BaCeCo2O6 (P4/mmm)

This crystal was built from BaNdMn2O6 (P4/mmm) by replacing Nd by Ce, then replacing Mn by Co.

Structure relaxed by PBEsol in our DFT code. Also run on that structure: optB86b-vdW+SOC (VASP). Relaxed separately: the machine-learned potential SevenNet-l3i5.

Computing times, on virtual CPUs of a shared AMD EPYC server
Method | k-points | One run
PBEsol (our DFT code) | 9×9×5 | 1.9 min on 1 CPU
optB86b-vdW+SOC (VASP) | 9×9×5 | not given
r2SCAN (our DFT code) | 9×9×5 | 2 min on 2 CPUs
MS-PBEl (VASP) | 9×9×5 | not given
HSE06 (VASP) | 5×5×3 | not given
SevenNet-l3i5 | n/a | under 1 s on 1 CPU
One run is the wall time to compute the 10-atom cell from scratch, at fixed geometry with those k-points, plus any analysis of its bands, orbitals and charges, which differs between methods.

A machine-learned potential finds that this structure, once disturbed, distorts and gains at least 21 meV per atom. PBEsol often misses the gap of magnetic compounds like this one. Bulk BaCeCo2O6 was computed with parallel spins. At its relaxed geometry under PBEsol, the lower of two antiparallel starts ends about 45 meV per magnetic atom higher, and no other order was tried.

Tetragonal, P4/mmm (No. 123), with a = 3.811 Å, c = 7.521 Å
O 1c (1/2, 1/2, 0), 1d (1/2, 1/2, 1/2), 4i (0, 1/2, 0.282)
Co 2h (1/2, 1/2, 0.251)
Ba 1a (0, 0, 0)
Ce 1b (0, 0, 1/2)

Property | Method and value
Formation energy (eV/atom) | PBEsol gives −2.094
Spin moment per atom (μB) | PBEsol gives 0.30, optB86b-vdW+SOC gives 0.17
Volume per atom (Å³) | PBEsol gives 10.93, SevenNet-l3i5 gives 11.78
Bulk modulus (GPa) | SevenNet-l3i5 gives 62

It has no band gap in PBEsol, and the states at the Fermi level are mainly Co d and Ce f. With 12×12×6 k-points in place of 9×9×5, PBEsol gives a spin moment per atom of 0.26 μB. MS-PBEl typically makes a semiconductor's gap 0.7 eV too narrow. MS-PBEl in the program VASP disagrees on the band gap, giving 0.33 eV. The hybrid HSE06 in the program VASP disagrees on the spin moment per atom, giving 0.00 μB. The hybrid HSE06 in our DFT code has no result, as its electronic state failed the program's own checks.

At 0 K, SevenNet-l3i5 finds it unstable, with imaginary vibration at the zone centre (down to 131i cm⁻¹).